Relaxed structures: Pt3SnSeS7

In Pt3SnSeS7, one S atom in 28 (site 2 of 7) was replaced by N, P or Cl. All runs used one cell of 48 atoms, in which the atoms and the lattice relaxed.

Pt3SnSeS7 (P1), relaxed in r2SCAN+D3(BJ):
48
Lattice="-1.6101 -7.1852 6 1.6081 -7.1848 -6 11.2598 1.7977 -0.0679" pbc="T T T"
Pt 1.647 -7.185 -5.967
Sn 6.77 -7.184 -4.592
S 2.538 -5.389 -4.646
S 11.184 -5.387 -4.365
Se 7.99 -8.981 -3.061
Se 7.991 -5.388 -3.061
Pt 0.816 -8.981 -2.975
Pt 0.817 -5.388 -2.975
S 4.987 -7.184 -2.787
S 4.987 -3.592 -2.787
S 1.714 -10.777 -1.674
S 1.715 -7.185 -1.674
S 1.715 -3.592 -1.674
Pt 5.991 -8.981 -1.554
Pt 5.992 -5.388 -1.554
Pt 5.992 -1.796 -1.554
S 10.397 -10.776 -1.335
S 10.397 -7.183 -1.335
S 10.398 -3.591 -1.335
S 10.398 0.002 -1.335
S 6.997 -10.777 -0.334
S 6.998 -7.184 -0.334
S 6.998 -3.592 -0.334
S 6.999 0.001 -0.334
S 4.102 -12.573 -0.051
S 4.102 -8.981 -0.051
S 4.103 -5.388 -0.051
S 4.103 -1.796 -0.051
Pt 0.038 -10.778 0.033
Pt 0.038 -7.185 0.033
Pt 0.039 -3.593 0.033
Sn 5.16 -10.777 1.408
S 0.928 -8.981 1.354
Sn 5.161 -7.184 1.408
S 0.929 -5.389 1.354
Sn 5.161 -3.592 1.408
S 0.929 -1.796 1.354
S 9.574 -8.979 1.635
S 9.575 -5.387 1.635
S 9.575 -1.794 1.635
Se 6.381 -8.981 2.939
Se 6.382 -5.388 2.939
Pt -0.793 -8.981 3.025
Pt -0.792 -5.389 3.025
S 3.377 -7.184 3.213
S 3.378 -3.592 3.213
S 0.106 -7.185 4.326
Pt 4.382 -5.388 4.446

Pt3SnSeS7 (P1), relaxed in rVV10:
48
Lattice="-1.6441 -7.3407 6.1403 1.6453 -7.3409 -6.1402 11.0772 1.8342 -0.1851" pbc="T T T"
Pt 1.688 -7.341 -6.104
Sn 6.704 -7.342 -4.76
S 2.587 -5.505 -4.755
S 11.011 -5.506 -4.581
Se 7.947 -9.176 -3.189
Se 7.947 -5.506 -3.189
Pt 0.837 -9.176 -3.045
Pt 0.836 -5.505 -3.045
S 4.891 -7.342 -2.905
S 4.89 -3.671 -2.905
S 1.743 -11.011 -1.717
S 1.742 -7.341 -1.717
S 1.742 -3.67 -1.717
Pt 5.908 -9.177 -1.648
Pt 5.908 -5.506 -1.648
Pt 5.907 -1.836 -1.648
S 10.213 -11.012 -1.476
S 10.212 -7.341 -1.476
S 10.212 -3.671 -1.476
S 10.212 -0.001 -1.476
S 6.928 -11.011 -0.406
S 6.928 -7.341 -0.406
S 6.928 -3.671 -0.406
S 6.928 0 -0.406
S 3.986 -12.847 -0.111
S 3.986 -9.177 -0.111
S 3.985 -5.507 -0.111
S 3.985 -1.836 -0.111
Pt 0.044 -11.011 0.036
Pt 0.043 -7.341 0.036
Pt 0.043 -3.67 0.036
Sn 5.059 -11.012 1.381
S 0.943 -9.176 1.385
Sn 5.059 -7.341 1.381
S 0.943 -5.505 1.385
Sn 5.059 -3.671 1.381
S 0.942 -1.835 1.385
S 9.366 -9.177 1.56
S 9.366 -5.506 1.56
S 9.366 -1.836 1.56
Se 6.303 -9.176 2.952
Se 6.302 -5.506 2.951
Pt -0.808 -9.176 3.095
Pt -0.808 -5.505 3.095
S 3.246 -7.342 3.236
S 3.246 -3.671 3.236
S 0.098 -7.341 4.423
Pt 4.263 -5.506 4.492

Pt3SnSeS7 (P1), relaxed in r2SCAN+D3(BJ)-ATM:
48
Lattice="-1.6096 -7.1879 6.0017 1.6065 -7.1873 -6.0018 11.4381 1.7992 -0.0181" pbc="T T T"
Pt 1.644 -7.187 -5.968
Sn 6.858 -7.186 -4.569
S 2.537 -5.391 -4.648
S 11.361 -5.388 -4.313
Pt 0.817 -8.984 -2.974
Se 8.081 -8.984 -3.037
Pt 0.817 -5.39 -2.974
Se 8.082 -5.39 -3.037
S 5.073 -7.186 -2.763
S 5.073 -3.592 -2.763
S 1.716 -10.781 -1.671
S 1.717 -7.188 -1.671
S 1.718 -3.594 -1.671
Pt 6.079 -8.983 -1.531
Pt 6.08 -5.39 -1.531
Pt 6.081 -1.796 -1.531
S 10.571 -10.779 -1.286
S 10.572 -7.185 -1.286
S 10.573 -3.591 -1.286
S 10.573 0.003 -1.286
S 7.087 -10.78 -0.312
S 7.087 -7.187 -0.312
S 7.088 -3.593 -0.312
S 7.089 0.001 -0.312
S 4.189 -12.577 -0.029
Pt 0.035 -10.781 0.034
S 4.189 -8.983 -0.029
Pt 0.036 -7.188 0.034
S 4.19 -5.389 -0.029
Pt 0.036 -3.594 0.034
S 4.191 -1.796 -0.029
Sn 5.249 -10.78 1.433
S 0.928 -8.985 1.354
Sn 5.25 -7.187 1.433
S 0.929 -5.391 1.354
Sn 5.251 -3.593 1.433
S 0.929 -1.797 1.354
S 9.752 -8.982 1.688
S 9.753 -5.388 1.689
S 9.753 -1.794 1.689
Pt -0.791 -8.984 3.028
Se 6.473 -8.984 2.965
Pt -0.791 -5.391 3.028
Se 6.474 -5.39 2.965
S 3.464 -7.187 3.239
S 3.465 -3.593 3.239
S 0.109 -7.188 4.33
Pt 4.472 -5.39 4.471

N substituting for S (site 2 of 7) in Pt3SnSeS7 (P1), 1 in 28, spin-polarized, relaxed in r2SCAN+D3(BJ):
48
Lattice="-1.6043 -7.1619 5.9797 1.6041 -7.1615 -5.9793 11.2152 1.7907 -0.0702" pbc="T T T"
Pt 1.673 -7.161 -5.937
Sn 6.724 -7.163 -4.578
S 2.556 -5.402 -4.58
S 11.122 -5.371 -4.379
Se 7.954 -8.956 -3.065
Se 7.96 -5.372 -3.06
Pt 0.812 -8.889 -2.923
Pt 0.811 -5.433 -2.923
S 4.933 -7.161 -2.776
S 4.951 -3.581 -2.788
N 1.232 -7.161 -1.785
S 1.748 -10.695 -1.648
Pt 5.957 -8.951 -1.557
Pt 5.958 -5.373 -1.556
S 1.747 -3.628 -1.649
Pt 5.957 -1.791 -1.554
S 10.401 -10.742 -1.335
S 10.338 -7.187 -1.313
S 10.337 -3.555 -1.313
S 10.401 0.002 -1.336
S 6.971 -10.74 -0.335
S 6.971 -7.163 -0.338
S 6.965 -3.582 -0.33
S 6.967 -0.002 -0.332
S 4.069 -12.529 -0.057
S 4.063 -8.938 -0.069
S 4.06 -5.389 -0.073
S 4.062 -1.793 -0.061
Pt 0.07 -7.162 -0.026
Pt 0.075 -10.753 0.054
Pt 0.075 -3.57 0.054
S 0.985 -8.941 1.321
S 0.985 -5.382 1.32
Sn 5.129 -10.735 1.394
Sn 5.131 -7.161 1.394
Sn 5.118 -3.589 1.391
S 0.952 -1.759 1.399
S 9.623 -5.371 1.633
S 9.595 -8.978 1.665
S 9.596 -1.762 1.664
Se 6.355 -8.951 2.925
Se 6.356 -5.369 2.922
Pt -0.723 -8.961 3.024
Pt -0.723 -5.361 3.023
S 3.349 -7.161 3.194
S 3.343 -3.584 3.194
S 0.164 -7.161 4.329
Pt 4.356 -5.372 4.426

N substituting for S (site 2 of 7) in Pt3SnSeS7 (P1), 1 in 28, spin-polarized, relaxed in rVV10:
48
Lattice="-1.6391 -7.3154 6.1175 1.6416 -7.3157 -6.1172 11.0284 1.8271 -0.1896" pbc="T T T"
Pt 1.71 -7.314 -6.073
Sn 6.659 -7.32 -4.741
S 2.602 -5.52 -4.685
S 10.941 -5.488 -4.594
Se 7.913 -9.152 -3.195
Se 7.918 -5.488 -3.188
Pt 0.83 -9.074 -2.988
Pt 0.827 -5.555 -2.988
S 4.837 -7.316 -2.889
S 4.857 -3.659 -2.905
N 1.26 -7.315 -1.826
S 1.772 -10.925 -1.689
Pt 5.877 -9.145 -1.652
S 1.77 -3.705 -1.69
Pt 5.878 -5.49 -1.65
Pt 5.875 -1.831 -1.647
S 10.207 -10.975 -1.479
S 10.144 -7.341 -1.46
S 10.142 -3.636 -1.46
S 10.205 0.001 -1.48
S 6.904 -10.972 -0.406
S 6.905 -7.318 -0.41
S 6.895 -3.66 -0.399
S 6.897 -0.003 -0.402
S 3.955 -12.799 -0.117
S 3.948 -9.126 -0.132
S 3.943 -5.513 -0.137
S 3.945 -1.834 -0.122
Pt 0.073 -7.315 -0.033
Pt 0.076 -10.984 0.056
Pt 0.074 -3.645 0.056
S 0.996 -9.134 1.349
S 0.994 -5.496 1.348
Sn 5.027 -10.963 1.363
Sn 5.031 -7.316 1.365
Sn 5.012 -3.671 1.36
S 0.962 -1.794 1.431
S 9.378 -9.175 1.585
S 9.403 -5.488 1.55
S 9.378 -1.799 1.584
Se 6.279 -9.144 2.937
Se 6.279 -5.484 2.932
Pt -0.745 -9.153 3.09
Pt -0.746 -5.475 3.09
S 3.22 -7.317 3.214
S 3.212 -3.663 3.216
S 0.15 -7.314 4.421
Pt 4.238 -5.488 4.47

N substituting for S (site 2 of 7) in Pt3SnSeS7 (P1), 1 in 28, spin-polarized, relaxed in r2SCAN+D3(BJ)-ATM:
48
Lattice="-1.6061 -7.1649 5.9807 1.603 -7.1643 -5.9808 11.3924 1.7938 -0.0233" pbc="T T T"
Pt 1.672 -7.164 -5.94
Sn 6.81 -7.165 -4.556
S 2.556 -5.404 -4.582
S 11.297 -5.37 -4.333
Se 8.042 -8.958 -3.04
Se 8.048 -5.374 -3.036
Pt 0.811 -8.893 -2.924
Pt 0.811 -5.435 -2.924
S 5.018 -7.163 -2.754
S 5.034 -3.581 -2.765
N 1.228 -7.164 -1.786
S 1.751 -10.698 -1.647
S 1.752 -3.63 -1.647
Pt 6.042 -8.954 -1.534
Pt 6.044 -5.374 -1.533
Pt 6.044 -1.79 -1.531
S 10.576 -10.744 -1.292
S 10.511 -7.188 -1.269
S 10.51 -3.553 -1.269
S 10.578 0.005 -1.292
S 7.056 -10.743 -0.313
S 7.057 -7.165 -0.315
S 7.052 -3.583 -0.309
S 7.055 -0.001 -0.309
S 4.151 -12.533 -0.036
S 4.146 -8.943 -0.046
Pt 0.066 -7.164 -0.028
S 4.145 -5.387 -0.049
S 4.147 -1.793 -0.039
Pt 0.073 -10.757 0.053
Pt 0.074 -3.571 0.053
S 0.986 -8.944 1.319
S 0.986 -5.384 1.318
Sn 5.213 -10.739 1.418
Sn 5.216 -7.163 1.418
Sn 5.206 -3.588 1.416
S 0.953 -1.76 1.398
S 9.772 -8.977 1.713
S 9.801 -5.37 1.684
S 9.774 -1.762 1.712
Se 6.444 -5.371 2.948
Pt -0.72 -8.965 3.025
Se 6.442 -8.954 2.95
Pt -0.719 -5.363 3.025
S 3.431 -7.163 3.218
S 3.427 -3.584 3.219
S 0.169 -7.164 4.333
Pt 4.441 -5.373 4.45

P substituting for S (site 2 of 7) in Pt3SnSeS7 (P1), 1 in 28, relaxed in r2SCAN+D3(BJ):
48
Lattice="-1.6163 -7.2081 6.0227 1.6192 -7.2077 -6.0214 11.0155 1.8004 -0.1495" pbc="T T T"
Pt 1.694 -7.21 -5.973
Sn 6.634 -7.206 -4.659
S 2.577 -5.397 -4.663
S 11.019 -5.409 -4.413
Se 7.834 -9.002 -3.11
Se 7.824 -5.405 -3.116
Pt 0.899 -9.017 -2.969
Pt 0.898 -5.404 -2.967
S 4.819 -7.208 -2.849
S 4.84 -3.592 -2.848
S 1.754 -10.828 -1.681
P 1.706 -7.211 -1.68
S 1.75 -3.592 -1.675
Pt 5.821 -9.005 -1.614
Pt 5.815 -5.406 -1.616
Pt 5.848 -1.8 -1.609
S 10.195 -10.811 -1.397
S 10.244 -7.191 -1.413
S 10.241 -3.632 -1.415
S 10.192 -0.009 -1.4
S 6.834 -10.8 -0.389
S 6.828 -7.202 -0.399
S 6.84 -3.615 -0.396
S 6.85 0.005 -0.385
S 3.963 -12.615 -0.095
S 3.94 -8.997 -0.106
S 3.942 -5.414 -0.102
S 3.972 -1.803 -0.096
Pt 0.084 -10.806 0.043
Pt 0.076 -3.615 0.042
Pt 0.112 -7.21 0.057
Sn 5.004 -10.814 1.363
S 0.953 -9.01 1.381
Sn 5.013 -7.207 1.366
S 0.949 -5.409 1.38
Sn 5.019 -3.599 1.367
S 0.958 -1.816 1.357
S 9.34 -8.957 1.528
S 9.332 -1.864 1.526
S 9.305 -5.412 1.613
Se 6.223 -9.013 2.892
Se 6.221 -5.404 2.902
Pt -0.774 -9.005 3.049
Pt -0.777 -5.416 3.047
S 3.237 -7.207 3.181
S 3.229 -3.608 3.171
S 0.115 -7.21 4.354
Pt 4.225 -5.403 4.413

P substituting for S (site 2 of 7) in Pt3SnSeS7 (P1), 1 in 28, relaxed in rVV10:
48
Lattice="-1.65 -7.3656 6.1647 1.6625 -7.3672 -6.1634 10.8515 1.8327 -0.2672" pbc="T T T"
Pt 1.722 -7.37 -6.117
Sn 6.59 -7.368 -4.827
S 2.612 -5.516 -4.776
S 10.851 -5.537 -4.636
Se 7.821 -9.201 -3.238
Se 7.809 -5.529 -3.243
Pt 0.903 -9.211 -3.044
S 4.752 -7.371 -2.955
Pt 0.903 -5.529 -3.041
S 4.771 -3.677 -2.96
S 1.77 -11.063 -1.731
Pt 5.773 -9.207 -1.703
P 1.741 -7.372 -1.725
Pt 5.766 -5.528 -1.703
S 1.765 -3.677 -1.725
Pt 5.789 -1.843 -1.698
S 10.065 -7.356 -1.562
S 10.061 -3.72 -1.564
S 10.017 -11.056 -1.547
S 10.009 -0.019 -1.549
S 6.798 -11.041 -0.456
S 6.795 -7.362 -0.465
S 6.801 -3.693 -0.462
S 6.8 0.003 -0.451
S 3.873 -12.894 -0.153
S 3.86 -9.195 -0.162
S 3.861 -5.538 -0.156
S 3.876 -1.85 -0.154
Pt 0.074 -11.042 0.04
Pt 0.102 -7.37 0.047
Pt 0.064 -3.697 0.04
Sn 4.931 -11.055 1.341
Sn 4.946 -7.368 1.346
Sn 4.947 -3.68 1.345
S 0.954 -9.205 1.405
S 9.135 -9.162 1.447
S 0.949 -5.531 1.406
S 0.951 -1.854 1.389
S 9.121 -1.917 1.442
S 9.098 -5.54 1.536
Se 6.172 -9.214 2.911
Se 6.171 -5.525 2.922
Pt -0.803 -9.203 3.114
Pt -0.811 -5.536 3.112
S 3.132 -7.368 3.207
S 3.124 -3.689 3.2
S 0.093 -7.368 4.45
Pt 4.131 -5.523 4.465

P substituting for S (site 2 of 7) in Pt3SnSeS7 (P1), 1 in 28, relaxed in r2SCAN+D3(BJ)-ATM:
48
Lattice="-1.618 -7.2109 6.0235 1.6162 -7.2101 -6.023 11.1817 1.8048 -0.1037" pbc="T T T"
Pt 1.693 -7.212 -5.975
S 2.579 -5.398 -4.665
Sn 6.713 -7.208 -4.638
S 11.185 -5.406 -4.367
Se 7.914 -9.006 -3.088
Se 7.906 -5.406 -3.093
Pt 0.9 -9.02 -2.968
Pt 0.901 -5.404 -2.967
S 4.897 -7.21 -2.829
S 4.917 -3.593 -2.826
S 1.756 -10.832 -1.679
P 1.7 -7.212 -1.681
S 1.755 -3.592 -1.673
Pt 5.899 -9.008 -1.593
Pt 5.895 -5.407 -1.594
Pt 5.927 -1.8 -1.588
S 10.356 -10.81 -1.352
S 10.406 -7.189 -1.369
S 10.404 -3.627 -1.371
S 10.357 -0.003 -1.355
S 6.912 -10.804 -0.37
S 6.906 -7.204 -0.378
S 6.919 -3.615 -0.376
S 6.932 0.005 -0.366
S 4.038 -12.619 -0.075
S 4.015 -9.001 -0.086
S 4.019 -5.413 -0.081
S 4.049 -1.802 -0.075
Pt 0.082 -10.809 0.043
Pt 0.076 -3.615 0.042
Pt 0.11 -7.212 0.058
Sn 5.081 -10.817 1.386
S 0.953 -9.013 1.382
Sn 5.089 -7.208 1.387
S 0.951 -5.411 1.381
Sn 5.098 -3.6 1.389
S 0.961 -1.817 1.357
S 9.505 -8.954 1.575
S 9.5 -1.861 1.574
S 9.471 -5.409 1.663
Se 6.303 -9.015 2.915
Se 6.302 -5.406 2.924
Pt -0.775 -5.417 3.05
Pt -0.773 -9.007 3.051
S 3.312 -7.209 3.203
S 3.306 -3.608 3.194
S 0.119 -7.212 4.358
Pt 4.304 -5.405 4.435

Cl substituting for S (site 2 of 7) in Pt3SnSeS7 (P1), 1 in 28, relaxed in r2SCAN+D3(BJ):
48
Lattice="-1.5875 -7.2054 6.0179 1.6137 -7.1893 -5.9916 11.2779 1.7808 -0.0497" pbc="T T T"
Pt 1.628 -7.179 -5.965
Sn 6.804 -7.209 -4.564
S 11.207 -5.407 -4.317
Pt 12.042 -3.54 -3.066
Pt 0.826 -9.029 -2.977
Se 8.031 -9.009 -3.036
Se 8.035 -5.413 -3.032
S 5.023 -3.618 -2.765
S 5.037 -7.211 -2.744
S 1.669 -3.566 -1.707
S 1.719 -10.811 -1.649
Cl 1.866 -7.302 -1.564
Pt 6.046 -9.021 -1.514
Pt 6.038 -5.41 -1.52
Pt 6.019 -1.815 -1.531
S 10.406 -10.813 -1.305
S 10.407 -7.214 -1.314
S 10.412 -3.616 -1.313
S 10.38 -0.007 -1.318
S 7.06 -10.815 -0.294
S 7.052 -7.214 -0.3
S 7.029 -3.601 -0.302
S 7.024 -0.013 -0.317
S 4.162 -12.613 -0.009
Pt 0.021 -10.782 0.035
S 4.173 -9.036 -0.001
S 4.148 -5.419 -0.021
Pt 0.023 -3.587 0.025
S 4.125 -1.816 -0.029
Pt 0.022 -7.196 0.068
S 0.924 -1.789 1.341
S 0.913 -12.567 1.365
S 0.914 -8.995 1.371
Sn 5.213 -7.22 1.444
S 0.918 -5.387 1.356
Sn 5.189 -3.615 1.433
Sn 5.23 -10.821 1.459
S 9.546 -8.957 1.611
S 9.592 -5.396 1.611
S 9.594 -1.776 1.67
Se 6.435 -9.011 2.984
Pt 10.45 -7.201 2.969
Se 6.434 -5.413 2.953
Pt 10.464 -3.609 2.975
S 3.428 -7.218 3.248
S 3.42 -3.631 3.246
S 0.088 -7.195 4.318
Pt 4.437 -5.421 4.481

Cl substituting for S (site 2 of 7) in Pt3SnSeS7 (P1), 1 in 28, relaxed in rVV10:
48
Lattice="-1.6452 -7.3564 6.1519 1.6581 -7.353 -6.1443 11.0601 1.8294 -0.2028" pbc="T T T"
Pt 1.688 -7.351 -6.115
Sn 6.725 -7.358 -4.765
S 2.584 -5.5 -4.774
S 11.003 -5.52 -4.6
Pt 11.882 -3.635 -3.282
Se 7.959 -9.202 -3.192
Se 7.971 -5.519 -3.191
Pt 0.837 -9.237 -3.072
S 4.928 -7.352 -2.907
S 4.908 -3.69 -2.905
S 1.735 -11.047 -1.713
Cl 1.874 -7.368 -1.691
S 1.722 -3.663 -1.729
Pt 5.911 -1.841 -1.653
Pt 5.928 -9.204 -1.646
Pt 5.937 -5.519 -1.643
S 10.178 -11.044 -1.496
S 10.184 -7.366 -1.506
S 10.182 -3.685 -1.496
S 10.17 -0.006 -1.499
S 6.945 -11.045 -0.402
S 6.948 -7.367 -0.392
S 6.937 -3.669 -0.396
S 6.929 -0.003 -0.413
S 3.996 -12.88 -0.105
S 4.01 -9.214 -0.109
S 4.009 -5.516 -0.111
S 3.984 -1.84 -0.114
Pt 0.025 -11.025 0.027
Pt 0.028 -3.678 0.028
Pt 0.004 -7.354 0.071
Sn 5.077 -11.043 1.388
S 0.919 -9.189 1.39
Sn 5.065 -7.364 1.382
S 0.921 -5.52 1.391
Sn 5.059 -3.679 1.382
S 0.933 -1.843 1.378
S 9.333 -9.211 1.541
S 9.328 -5.522 1.527
S 9.338 -1.827 1.55
Pt 10.216 -7.359 2.895
Se 6.321 -5.523 2.936
Pt 10.216 -3.688 2.897
Se 6.303 -9.195 2.959
S 3.249 -7.358 3.235
S 3.247 -3.693 3.239
S 0.072 -7.353 4.419
Pt 4.27 -5.525 4.497

Cl substituting for S (site 2 of 7) in Pt3SnSeS7 (P1), 1 in 28, relaxed in r2SCAN+D3(BJ)-ATM:
48
Lattice="-1.578 -7.2098 6.0228 1.612 -7.1906 -5.9907 11.4627 1.7759 0.0096" pbc="T T T"
Pt 1.619 -7.177 -5.965
Sn 6.9 -7.216 -4.532
S 11.392 -5.413 -4.247
Pt 0.834 -9.029 -2.97
Se 8.132 -9.016 -3.004
Se 8.132 -5.42 -3
Pt 12.217 -3.541 -3.01
S 5.13 -7.223 -2.711
S 5.116 -3.625 -2.732
S 1.662 -3.561 -1.712
S 1.726 -10.816 -1.642
Pt 6.146 -9.028 -1.481
Cl 1.889 -7.333 -1.536
Pt 6.134 -5.419 -1.489
Pt 6.115 -1.821 -1.501
S 10.593 -7.218 -1.255
S 10.598 -3.625 -1.254
S 10.555 -0.011 -1.26
S 10.589 -10.82 -1.243
S 7.164 -10.822 -0.263
S 7.152 -7.22 -0.271
S 7.127 -3.609 -0.275
S 7.122 -0.018 -0.288
S 4.265 -12.624 0.027
S 4.274 -9.046 0.034
Pt 11.482 -9.006 0.048
S 4.243 -5.43 0.013
Pt 0.019 -3.585 0.024
S 4.221 -1.824 0.001
Pt 0.026 -7.197 0.071
S 0.925 -1.785 1.337
S 0.91 -12.566 1.368
S 0.915 -8.998 1.375
S 0.919 -5.383 1.355
Sn 5.335 -10.831 1.495
Sn 5.316 -7.23 1.479
Sn 5.288 -3.623 1.464
S 9.722 -8.944 1.663
S 9.779 -5.397 1.668
S 9.781 -1.775 1.736
Se 6.544 -9.02 3.02
Pt 10.635 -7.204 3.03
Se 6.538 -5.42 2.988
Pt 10.652 -3.613 3.036
S 3.53 -7.23 3.285
S 3.52 -3.639 3.282
S 0.093 -7.195 4.321
Pt 4.541 -5.43 4.515
